Relaxed structures: Ti2Ru3Ga

In Ti2Ru3Ga, every Ru atom was replaced by Cu, Ir or Pt. Each began in the structure of Ti2Ru3Ga, and the atoms and the lattice relaxed within its symmetry.

Ti2Ru3Ga (P4/mmm), relaxed in rVV10 (VASP):
{"group": "P4/mmm", "cell": {"a": 3.1, "c": 9.15}, "sites": [["Ga", "1b", 0, 0, 0.5], ["Ru", "1c", 0.5, 0.5, 0], ["Ru", "2h", 0.5, 0.5, 0.3337], ["Ti", "2g", 0, 0, 0.1717]]}

Ti2Ru3Ga (P4/mmm), relaxed in revTPSS (VASP):
{"group": "P4/mmm", "cell": {"a": 3.048, "c": 8.99}, "sites": [["Ga", "1b", 0, 0, 0.5], ["Ru", "1c", 0.5, 0.5, 0], ["Ru", "2h", 0.5, 0.5, 0.3351], ["Ti", "2g", 0, 0, 0.1721]]}

Ti2Ru3Ga (P4/mmm), relaxed in HSE06 (our DFT code):
{"group": "P4/mmm", "cell": {"a": 3.047, "c": 9.014}, "sites": [["Ga", "1b", 0, 0, 0.5], ["Ru", "1c", 0.5, 0.5, 0], ["Ru", "2h", 0.5, 0.5, 0.3343], ["Ti", "2g", 0, 0, 0.1718]]}

Ti2Ru3Ga (P4/mmm), relaxed in LDA (SIESTA):
{"group": "P4/mmm", "cell": {"a": 3.027, "c": 8.927}, "sites": [["Ga", "1b", 0, 0, 0.5], ["Ru", "1c", 0.5, 0.5, 0], ["Ru", "2h", 0.5, 0.5, 0.3337], ["Ti", "2g", 0, 0, 0.1719]]}

Ti2Cu3Ga (P4/mmm), spin-polarized, unstable to distortion according to a learned potential, relaxed in PBEsol (our DFT code):
{"group": "P4/mmm", "cell": {"a": 3.028, "c": 8.932}, "sites": [["Cu", "1c", 0.5, 0.5, 0], ["Cu", "2h", 0.5, 0.5, 0.3387], ["Ga", "1b", 0, 0, 0.5], ["Ti", "2g", 0, 0, 0.1696]]}

Ti2Cu3Ga (P4/mmm), spin-polarized, unstable to distortion according to a learned potential, relaxed in rVV10 (VASP):
{"group": "P4/mmm", "cell": {"a": 3.118, "c": 8.969}, "sites": [["Cu", "1c", 0.5, 0.5, 0], ["Cu", "2h", 0.5, 0.5, 0.3346], ["Ga", "1b", 0, 0, 0.5], ["Ti", "2g", 0, 0, 0.1686]]}

Ti2Cu3Ga (P4/mmm), spin-polarized, unstable to distortion according to a learned potential, relaxed in revTPSS (VASP):
{"group": "P4/mmm", "cell": {"a": 3.011, "c": 8.994}, "sites": [["Cu", "1c", 0.5, 0.5, 0], ["Cu", "2h", 0.5, 0.5, 0.3416], ["Ga", "1b", 0, 0, 0.5], ["Ti", "2g", 0, 0, 0.1704]]}

Ti2Cu3Ga (P4/mmm), spin-polarized, unstable to distortion according to a learned potential, relaxed in HSE06 (our DFT code):
{"group": "P4/mmm", "cell": {"a": 3.034, "c": 9.263}, "sites": [["Cu", "1c", 0.5, 0.5, 0], ["Cu", "2h", 0.5, 0.5, 0.3417], ["Ga", "1b", 0, 0, 0.5], ["Ti", "2g", 0, 0, 0.1658]]}

Ti2Cu3Ga (P4/mmm), spin-polarized, unstable to distortion according to a learned potential, relaxed in LDA (SIESTA) (doubtful):
{"group": "P4/mmm", "cell": {"a": 2.991, "c": 8.819}, "sites": [["Cu", "1c", 0.5, 0.5, 0], ["Cu", "2h", 0.5, 0.5, 0.3372], ["Ga", "1b", 0, 0, 0.5], ["Ti", "2g", 0, 0, 0.1687]]}

Ti2Ir3Ga (P4/mmm), unstable to distortion according to a learned potential, relaxed in PBEsol (our DFT code):
{"group": "P4/mmm", "cell": {"a": 3.151, "c": 8.71}, "sites": [["Ga", "1b", 0, 0, 0.5], ["Ir", "1c", 0.5, 0.5, 0], ["Ir", "2h", 0.5, 0.5, 0.3356], ["Ti", "2g", 0, 0, 0.1706]]}

Ti2Ir3Ga (P4/mmm), unstable to distortion according to a learned potential, relaxed in rVV10 (VASP):
{"group": "P4/mmm", "cell": {"a": 3.221, "c": 8.86}, "sites": [["Ga", "1b", 0, 0, 0.5], ["Ir", "1c", 0.5, 0.5, 0], ["Ir", "2h", 0.5, 0.5, 0.3342], ["Ti", "2g", 0, 0, 0.1714]]}

Ti2Ir3Ga (P4/mmm), unstable to distortion according to a learned potential, relaxed in revTPSS (VASP):
{"group": "P4/mmm", "cell": {"a": 3.152, "c": 8.72}, "sites": [["Ga", "1b", 0, 0, 0.5], ["Ir", "1c", 0.5, 0.5, 0], ["Ir", "2h", 0.5, 0.5, 0.3363], ["Ti", "2g", 0, 0, 0.1708]]}

Ti2Ir3Ga (P4/mmm), unstable to distortion according to a learned potential, relaxed in HSE06 (our DFT code):
{"group": "P4/mmm", "cell": {"a": 3.173, "c": 8.698}, "sites": [["Ga", "1b", 0, 0, 0.5], ["Ir", "1c", 0.5, 0.5, 0], ["Ir", "2h", 0.5, 0.5, 0.3338], ["Ti", "2g", 0, 0, 0.1752]]}

Ti2Ir3Ga (P4/mmm), unstable to distortion according to a learned potential, relaxed in LDA (SIESTA):
{"group": "P4/mmm", "cell": {"a": 3.124, "c": 8.689}, "sites": [["Ga", "1b", 0, 0, 0.5], ["Ir", "1c", 0.5, 0.5, 0], ["Ir", "2h", 0.5, 0.5, 0.3346], ["Ti", "2g", 0, 0, 0.1699]]}

Ti2Pt3Ga (P4/mmm), unstable to distortion according to a learned potential, relaxed in PBEsol (our DFT code):
{"group": "P4/mmm", "cell": {"a": 3.327, "c": 8.253}, "sites": [["Ga", "1b", 0, 0, 0.5], ["Pt", "1c", 0.5, 0.5, 0], ["Pt", "2h", 0.5, 0.5, 0.3327], ["Ti", "2g", 0, 0, 0.17]]}

Ti2Pt3Ga (P4/mmm), unstable to distortion according to a learned potential, relaxed in rVV10 (VASP):
{"group": "P4/mmm", "cell": {"a": 3.402, "c": 8.43}, "sites": [["Ga", "1b", 0, 0, 0.5], ["Pt", "1c", 0.5, 0.5, 0], ["Pt", "2h", 0.5, 0.5, 0.3305], ["Ti", "2g", 0, 0, 0.171]]}

Ti2Pt3Ga (P4/mmm), unstable to distortion according to a learned potential, relaxed in revTPSS (VASP):
{"group": "P4/mmm", "cell": {"a": 3.321, "c": 8.275}, "sites": [["Ga", "1b", 0, 0, 0.5], ["Pt", "1c", 0.5, 0.5, 0], ["Pt", "2h", 0.5, 0.5, 0.3334], ["Ti", "2g", 0, 0, 0.1699]]}

Ti2Pt3Ga (P4/mmm), unstable to distortion according to a learned potential, relaxed in HSE06 (our DFT code):
{"group": "P4/mmm", "cell": {"a": 3.337, "c": 8.309}, "sites": [["Ga", "1b", 0, 0, 0.5], ["Pt", "1c", 0.5, 0.5, 0], ["Pt", "2h", 0.5, 0.5, 0.3318], ["Ti", "2g", 0, 0, 0.1715]]}

Ti2Pt3Ga (P4/mmm), unstable to distortion according to a learned potential, relaxed in LDA (SIESTA):
{"group": "P4/mmm", "cell": {"a": 3.295, "c": 8.229}, "sites": [["Ga", "1b", 0, 0, 0.5], ["Pt", "1c", 0.5, 0.5, 0], ["Pt", "2h", 0.5, 0.5, 0.3322], ["Ti", "2g", 0, 0, 0.1697]]}

Ti2Cu3Ga (P4/mmm), held on the lattice of Ti2Ru3Ga, spin-polarized, relaxed in r2SCAN (our DFT code):
{"group": "P4/mmm", "cell": {"a": 3.06, "c": 9.028}, "sites": [["Cu", "1c", 0.5, 0.5, 0], ["Cu", "2h", 0.5, 0.5, 0.3423], ["Ga", "1b", 0, 0, 0.5], ["Ti", "2g", 0, 0, 0.1694]]}

Ti2Cu3Ga (P4/mmm), held on the lattice of Ti2Ru3Ga, spin-polarized, relaxed in PBEsol (our DFT code):
{"group": "P4/mmm", "cell": {"a": 3.044, "c": 8.976}, "sites": [["Cu", "1c", 0.5, 0.5, 0], ["Cu", "2h", 0.5, 0.5, 0.3382], ["Ga", "1b", 0, 0, 0.5], ["Ti", "2g", 0, 0, 0.1695]]}

Ti2Cu3Ga (P4/mmm), held on the lattice of Ti2Ru3Ga, spin-polarized, relaxed in rVV10 (VASP):
{"group": "P4/mmm", "cell": {"a": 3.1, "c": 9.15}, "sites": [["Cu", "1c", 0.5, 0.5, 0], ["Cu", "2h", 0.5, 0.5, 0.3355], ["Ga", "1b", 0, 0, 0.5], ["Ti", "2g", 0, 0, 0.1689]]}

Ti2Cu3Ga (P4/mmm), held on the lattice of Ti2Ru3Ga, spin-polarized, relaxed in revTPSS (VASP):
{"group": "P4/mmm", "cell": {"a": 3.048, "c": 8.99}, "sites": [["Cu", "1c", 0.5, 0.5, 0], ["Cu", "2h", 0.5, 0.5, 0.3408], ["Ga", "1b", 0, 0, 0.5], ["Ti", "2g", 0, 0, 0.17]]}

Ti2Cu3Ga (P4/mmm), held on the lattice of Ti2Ru3Ga, spin-polarized, relaxed in HSE06 (our DFT code):
{"group": "P4/mmm", "cell": {"a": 3.047, "c": 9.013}, "sites": [["Cu", "1c", 0.5, 0.5, 0], ["Cu", "2h", 0.5, 0.5, 0.3415], ["Ga", "1b", 0, 0, 0.5], ["Ti", "2g", 0, 0, 0.1657]]}

Ti2Cu3Ga (P4/mmm), held on the lattice of Ti2Ru3Ga, spin-polarized, relaxed in LDA (SIESTA) (doubtful):
{"group": "P4/mmm", "cell": {"a": 3.027, "c": 8.927}, "sites": [["Cu", "1c", 0.5, 0.5, 0], ["Cu", "2h", 0.5, 0.5, 0.3362], ["Ga", "1b", 0, 0, 0.5], ["Ti", "2g", 0, 0, 0.1685]]}
